Relaxed structures: In2SbI

The amount of Se in a sheet of In2SbI was varied, by putting it in place of one I atom in cells of 36 and 16 atoms. In each cell the atoms and the in-plane lattice relaxed.

A sheet of In2SbI, relaxed in r2SCAN (VASP):
4
Lattice="4.6031 0 0 -2.3015 3.9864 0 0 0 18.5595" pbc="T T F"
Sb 2.302 1.329 6.523
In 0 2.658 7.339
In 0 2.658 10.361
I 2.302 1.329 12.083

A sheet of In2SbI, relaxed in PBEsol (GPAW):
4
Lattice="4.5513 0 0 -2.2756 3.9415 0 0 0 18.5595" pbc="T T F"
Sb 2.276 1.314 6.549
In 0 2.628 7.386
In 0 2.628 10.336
I 2.276 1.314 12.035

Se substituting for I in a sheet of In2SbI, 11.1% Se, relaxed in r2SCAN (VASP):
36
Lattice="13.5862 0 0 -6.7931 11.766 0 0 0 18.5595" pbc="T T F"
Sb 6.722 1.341 6.439
Sb 11.393 1.341 6.439
Sb 0.007 5.15 6.439
Sb 4.522 5.15 6.439
Sb -2.329 9.196 6.439
Sb 2.264 9.151 6.354
Sb 6.858 9.196 6.439
Sb 2.264 1.307 6.55
Sb 9.057 5.229 6.614
In 9.057 2.546 7.323
In 2.264 6.532 7.292
In -2.205 6.571 7.323
In 6.734 6.571 7.323
In -0.004 10.461 7.292
In 4.533 10.461 7.292
In 0.016 2.606 7.616
In 4.513 2.606 7.616
In -4.529 10.477 7.616
In 9.057 2.563 10.341
In 2.264 6.523 10.309
In -2.22 6.563 10.341
In 6.748 6.563 10.341
In -0.012 10.466 10.309
In 4.541 10.466 10.309
In 0.271 2.458 10.49
In 4.257 2.458 10.49
In -4.529 10.772 10.49
Se 2.264 1.307 11.943
I 9.057 5.229 12.025
I 6.705 1.279 12.076
I 11.409 1.279 12.076
I 0.069 5.168 12.076
I 4.46 5.168 12.076
I -2.283 9.242 12.076
I 2.264 9.151 12.066
I 6.812 9.242 12.076

Se substituting for I in a sheet of In2SbI, 11.1% Se, relaxed in PBEsol (GPAW):
36
Lattice="13.407 0 0 -6.7035 11.6108 0 0 0 18.5595" pbc="T T F"
Sb 2.235 9.031 6.345
Sb 6.611 1.337 6.452
Sb 11.265 1.337 6.452
Sb 0.005 5.057 6.452
Sb 4.464 5.057 6.452
Sb -2.321 9.087 6.452
Sb 6.79 9.087 6.452
Sb 2.234 1.29 6.558
Sb 8.938 5.16 6.716
In 2.234 6.443 7.299
In -0.006 10.324 7.299
In 4.475 10.324 7.299
In 8.938 2.486 7.362
In -2.153 6.497 7.362
In 6.622 6.497 7.362
In 0.029 2.563 7.684
In 4.44 2.563 7.684
In -4.469 10.354 7.684
In 8.938 2.515 10.311
In 2.234 6.433 10.255
In -2.178 6.483 10.311
In 6.647 6.483 10.311
In -0.015 10.329 10.255
In 4.484 10.329 10.255
In 0.277 2.42 10.505
In 4.192 2.42 10.505
In -4.469 10.641 10.505
Se 2.234 1.29 11.99
I 6.606 1.256 12.039
I 11.27 1.256 12.039
I 0.078 5.093 12.039
I 4.391 5.093 12.039
I 8.938 5.16 11.956
I 2.235 9.031 11.998
I -2.254 9.132 12.039
I 6.723 9.132 12.039

Se substituting for I in a sheet of In2SbI, 25% Se, spin-polarized, relaxed in r2SCAN (VASP):
16
Lattice="8.8628 0 0 -4.4314 7.6754 0 0 0 18.5595" pbc="T T F"
Sb 2.216 1.279 6.445
Sb 6.647 1.363 6.357
Sb -0.072 5.075 6.357
Sb 4.504 5.075 6.357
In 2.216 6.396 7.23
In -0.003 2.56 7.587
In 4.434 2.56 7.587
In -2.216 6.393 7.587
In 2.216 6.396 10.239
In 0.222 2.43 10.46
In 4.209 2.43 10.46
In -2.216 6.653 10.46
Se 2.216 1.279 11.923
I 6.647 1.27 12.059
I 0.008 5.121 12.059
I 4.424 5.121 12.059

Se substituting for I in a sheet of In2SbI, 25% Se, spin-polarized, relaxed in PBEsol (GPAW):
16
Lattice="8.7104 0 0 -4.3552 7.5434 0 0 0 18.5595" pbc="T T F"
Sb 2.178 1.257 6.424
Sb 6.533 1.398 6.372
Sb -0.122 4.959 6.372
Sb 4.477 4.959 6.372
In 2.178 6.286 7.115
In 0.023 2.501 7.662
In 4.332 2.501 7.662
In -2.178 6.313 7.662
In 2.178 6.286 10.098
In 0.23 2.382 10.48
In 4.125 2.382 10.48
In -2.178 6.552 10.48
I 6.533 1.243 12.017
Se 2.178 1.257 11.994
I 0.013 5.036 12.017
I 4.342 5.036 12.017
